Relaxed structures: ZrZn2Sb

In ZrZn2Sb, every Zn atom was replaced by Cd or Hg. Each began in the structure of ZrZn2Sb, and the atoms and the lattice relaxed within its symmetry.

ZrZn2Sb (I-4m2), relaxed in PBEsol (VASP):
{"group": "I-4m2", "cell": {"a": 3.976, "c": 9.173}, "sites": [["Sb", "2c", 0, 0.5, 0.25], ["Zn", "2b", 0, 0, 0.5], ["Zn", "2d", 0, 0.5, 0.75], ["Zr", "2a", 0, 0, 0]]}

ZrZn2Sb (I-4m2), relaxed in MS-PBEl (VASP):
{"group": "I-4m2", "cell": {"a": 3.995, "c": 9.232}, "sites": [["Sb", "2c", 0, 0.5, 0.25], ["Zn", "2b", 0, 0, 0.5], ["Zn", "2d", 0, 0.5, 0.75], ["Zr", "2a", 0, 0, 0]]}

ZrZn2Sb (I-4m2), relaxed in HSE06 (VASP):
{"group": "I-4m2", "cell": {"a": 4.021, "c": 9.231}, "sites": [["Sb", "2c", 0, 0.5, 0.25], ["Zn", "2b", 0, 0, 0.5], ["Zn", "2d", 0, 0.5, 0.75], ["Zr", "2a", 0, 0, 0]]}

ZrCd2Sb (I-4m2), relaxed in r2SCAN (VASP):
{"group": "I-4m2", "cell": {"a": 4.297, "c": 9.547}, "sites": [["Cd", "2b", 0, 0, 0.5], ["Cd", "2d", 0, 0.5, 0.75], ["Sb", "2c", 0, 0.5, 0.25], ["Zr", "2a", 0, 0, 0]]}

ZrCd2Sb (I-4m2), relaxed in MS-PBEl (VASP):
{"group": "I-4m2", "cell": {"a": 4.283, "c": 9.52}, "sites": [["Cd", "2b", 0, 0, 0.5], ["Cd", "2d", 0, 0.5, 0.75], ["Sb", "2c", 0, 0.5, 0.25], ["Zr", "2a", 0, 0, 0]]}

ZrCd2Sb (I-4m2), relaxed in HSE06 (VASP):
{"group": "I-4m2", "cell": {"a": 4.297, "c": 9.507}, "sites": [["Cd", "2b", 0, 0, 0.5], ["Cd", "2d", 0, 0.5, 0.75], ["Sb", "2c", 0, 0.5, 0.25], ["Zr", "2a", 0, 0, 0]]}

ZrHg2Sb (I-4m2), relaxed in MS-PBEl (VASP):
{"group": "I-4m2", "cell": {"a": 4.273, "c": 9.667}, "sites": [["Hg", "2b", 0, 0, 0.5], ["Hg", "2d", 0, 0.5, 0.75], ["Sb", "2c", 0, 0.5, 0.25], ["Zr", "2a", 0, 0, 0]]}

ZrHg2Sb (I-4m2), relaxed in HSE06 (VASP):
{"group": "I-4m2", "cell": {"a": 4.301, "c": 9.609}, "sites": [["Hg", "2b", 0, 0, 0.5], ["Hg", "2d", 0, 0.5, 0.75], ["Sb", "2c", 0, 0.5, 0.25], ["Zr", "2a", 0, 0, 0]]}

ZrCd2Sb (I-4m2), held on the lattice of ZrZn2Sb, relaxed in PBEsol (VASP):
{"group": "I-4m2", "cell": {"a": 3.976, "c": 9.173}, "sites": [["Cd", "2b", 0, 0, 0.5], ["Cd", "2d", 0, 0.5, 0.75], ["Sb", "2c", 0, 0.5, 0.25], ["Zr", "2a", 0, 0, 0]]}

ZrCd2Sb (I-4m2), held on the lattice of ZrZn2Sb, relaxed in r2SCAN (VASP):
{"group": "I-4m2", "cell": {"a": 4.005, "c": 9.267}, "sites": [["Cd", "2b", 0, 0, 0.5], ["Cd", "2d", 0, 0.5, 0.75], ["Sb", "2c", 0, 0.5, 0.25], ["Zr", "2a", 0, 0, 0]]}

ZrCd2Sb (I-4m2), held on the lattice of ZrZn2Sb, relaxed in MS-PBEl (VASP):
{"group": "I-4m2", "cell": {"a": 3.995, "c": 9.232}, "sites": [["Cd", "2b", 0, 0, 0.5], ["Cd", "2d", 0, 0.5, 0.75], ["Sb", "2c", 0, 0.5, 0.25], ["Zr", "2a", 0, 0, 0]]}

ZrCd2Sb (I-4m2), held on the lattice of ZrZn2Sb, relaxed in HSE06 (VASP):
{"group": "I-4m2", "cell": {"a": 4.021, "c": 9.232}, "sites": [["Cd", "2b", 0, 0, 0.5], ["Cd", "2d", 0, 0.5, 0.75], ["Sb", "2c", 0, 0.5, 0.25], ["Zr", "2a", 0, 0, 0]]}
